Crystal record: LaAu2O4 (I41/a)

LaAu2O4 was derived from LaCu2O4 (C2/c) by replacing Cu by Au.

We optimised the atoms and lattice with plane-wave r2SCAN in VASP, keeping the symmetry. For comparison we relaxed it with PBEsol (VASP) and the machine-learned potential SevenNet-l3i5.

Computing times, on virtual CPUs of a shared AMD EPYC server
Method | k-points | One run
r2SCAN (VASP) | 8×8×8 | not given
r2SCAN (GPAW) | 8×8×8 | 58 min on 8 CPUs
PBEsol (VASP) | 8×8×8 | not given
HSE06 (VASP) | 4×4×4 | not given
SevenNet-l3i5 | n/a | 1.2 s on 1 CPU
One run is the wall time to compute the 14-atom cell from scratch, at fixed geometry with those k-points, plus any analysis of its bands, orbitals and charges, which differs between methods.

A machine-learned potential finds that this structure, once disturbed, distorts and gains at least 37 meV per atom.

The crystal is tetragonal (I41/a). Its primitive cell in fractional coordinates:
a, b, c = 6.789, 6.789, 6.152 Å; α, β, γ = 116.94°, 116.94°, 100.31°
O 0.9773 0.3298 0.2032
O 0.0227 0.6702 0.7968
O 0.6702 0.0227 0.2968
O 0.3298 0.9773 0.7032
O 0.7741 0.6266 0.1039
O 0.2259 0.3734 0.8961
O 0.3734 0.2259 0.3961
O 0.6266 0.7741 0.6039
Au 0 0 0
Au 0 0 0.5
Au 0 0.5 0
Au 0.5 0 0.5
La 0.625 0.375 0.25
La 0.375 0.625 0.75

La has 8 O at 2.52 to 2.59 Å; Au has 4 O at 2.08 to 2.09 Å.

At 0 K, SevenNet-l3i5 finds no imaginary vibration at the zone centre.

Method | Formation energy (eV/atom) | Volume per atom (Å³) | Bulk modulus (GPa)
r2SCAN | −1.503 | 14.09 | n/a
PBEsol | −1.402 | 13.79 | n/a
SevenNet-l3i5 | −1.365 | 14.44 | 128

It has no band gap in r2SCAN.